Relaxed structures: LaN2

One point defect at a time was put into LaN2: N vacancy; La vacancy; La interstitial. The perfect cell has 24 atoms. Its lattice was held, and the atoms relaxed.

LaN2 (I4/mmm), relaxed in MS0 (VASP):
{"group": "I4/mmm", "cell": {"a": 3.722, "c": 6.212}, "sites": [["La", "2a", 0, 0, 0], ["N", "4e", 0, 0, 0.3937]]}

A neutral N vacancy in LaN2 (I4/mmm), 24-atom cell, relaxed in r2SCAN (our DFT code):
{"group": "I4mm", "cell": {"a": 7.462, "c": 12.469}, "sites": [["La", "2a", 0, 0, 0.5028], ["La", "2a", 0, 0, 0.9926], ["La", "4b", 0, 0.5, 0.4977], ["La", "8c", 0.2394, 0.2394, 0.7477], ["N", "2a", 0, 0, 0.1978], ["N", "2a", 0, 0, 0.2975], ["N", "2a", 0, 0, 0.7478], ["N", "4b", 0, 0.5, 0.1954], ["N", "4b", 0, 0.5, 0.3], ["N", "8c", 0.2424, 0.2424, 0.5505], ["N", "8c", 0.2424, 0.2424, 0.945]]}

A neutral N vacancy in LaN2 (I4/mmm), 24-atom cell, relaxed in PBEsol (our DFT code):
{"group": "I4mm", "cell": {"a": 7.381, "c": 12.348}, "sites": [["La", "2a", 0, 0, 0.5024], ["La", "2a", 0, 0, 0.9928], ["La", "4b", 0, 0.5, 0.4977], ["La", "8c", 0.24, 0.24, 0.7477], ["N", "2a", 0, 0, 0.1972], ["N", "2a", 0, 0, 0.298], ["N", "2a", 0, 0, 0.7479], ["N", "4b", 0, 0.5, 0.1952], ["N", "4b", 0, 0.5, 0.3002], ["N", "8c", 0.2439, 0.2439, 0.5507], ["N", "8c", 0.2439, 0.2439, 0.9447]]}

A neutral N vacancy in LaN2 (I4/mmm), 24-atom cell, relaxed in MS0 (VASP):
{"group": "I4mm", "cell": {"a": 7.444, "c": 12.425}, "sites": [["La", "2a", 0, 0, 0.5034], ["La", "2a", 0, 0, 0.9922], ["La", "4b", 0, 0.5, 0.4977], ["La", "8c", 0.2382, 0.2382, 0.7477], ["N", "2a", 0, 0, 0.1974], ["N", "2a", 0, 0, 0.2981], ["N", "2a", 0, 0, 0.7474], ["N", "4b", 0, 0.5, 0.1946], ["N", "4b", 0, 0.5, 0.3009], ["N", "8c", 0.2385, 0.2385, 0.9447], ["N", "8c", 0.2386, 0.2386, 0.5507]]}

A neutral La vacancy in LaN2 (I4/mmm), 24-atom cell, relaxed in r2SCAN (our DFT code):
{"group": "I4/mmm", "cell": {"a": 7.462, "c": 12.469}, "sites": [["La", "2b", 0, 0, 0.5], ["La", "4c", 0, 0.5, 0], ["La", "8f", 0.25, 0.25, 0.25], ["N", "4e", 0, 0, 0.2041], ["N", "4e", 0, 0, 0.3072], ["N", "8g", 0, 0.5, 0.1973], ["N", "16m", 0.247, 0.247, 0.45]]}

A neutral La vacancy in LaN2 (I4/mmm), 24-atom cell, relaxed in PBEsol (our DFT code):
{"group": "I4/mmm", "cell": {"a": 7.381, "c": 12.348}, "sites": [["La", "2b", 0, 0, 0.5], ["La", "4c", 0, 0.5, 0], ["La", "8f", 0.25, 0.25, 0.25], ["N", "4e", 0, 0, 0.2027], ["N", "4e", 0, 0, 0.3064], ["N", "8g", 0, 0.5, 0.1971], ["N", "16m", 0.2471, 0.2471, 0.4494]]}

A neutral La vacancy in LaN2 (I4/mmm), 24-atom cell, relaxed in MS0 (VASP):
{"group": "I4/mmm", "cell": {"a": 7.444, "c": 12.425}, "sites": [["La", "2b", 0, 0, 0.5], ["La", "4c", 0, 0.5, 0], ["La", "8f", 0.25, 0.25, 0.25], ["N", "4e", 0, 0, 0.204], ["N", "4e", 0, 0, 0.3088], ["N", "8g", 0, 0.5, 0.1965], ["N", "16m", 0.2475, 0.2475, 0.4495]]}

A neutral La interstitial in LaN2 (I4/mmm), 24-atom cell, relaxed in r2SCAN (our DFT code):
{"group": "I-4m2", "cell": {"a": 7.462, "c": 12.469}, "sites": [["La", "2b", 0, 0, 0.5], ["La", "8i", 0, 0.2426, 0.1238], ["La", "8i", 0, 0.2929, 0.6409], ["N", "8i", 0, 0.2267, 0.3325], ["N", "8i", 0, 0.2332, 0.9282], ["N", "8i", 0, 0.2469, 0.8205], ["N", "8i", 0, 0.2944, 0.4315]]}

A neutral La interstitial in LaN2 (I4/mmm), 24-atom cell, relaxed in PBEsol (our DFT code):
{"group": "I-4m2", "cell": {"a": 7.381, "c": 12.348}, "sites": [["La", "2c", 0, 0.5, 0.25], ["La", "8i", 0, 0.2075, 0.3904], ["La", "8i", 0, 0.257, 0.8746], ["N", "8i", 0, 0.2045, 0.1818], ["N", "8i", 0, 0.2544, 0.5709], ["N", "8i", 0, 0.267, 0.6789], ["N", "8i", 0, 0.2737, 0.0822]]}

A neutral La interstitial in LaN2 (I4/mmm), 24-atom cell, relaxed in MS0 (VASP):
{"group": "I-4m2", "cell": {"a": 7.444, "c": 12.425}, "sites": [["La", "2b", 0, 0, 0.5], ["La", "8i", 0, 0.2416, 0.1233], ["La", "8i", 0, 0.2937, 0.6407], ["N", "8i", 0, 0.2233, 0.3323], ["N", "8i", 0, 0.2325, 0.9289], ["N", "8i", 0, 0.248, 0.8194], ["N", "8i", 0, 0.2946, 0.4317]]}
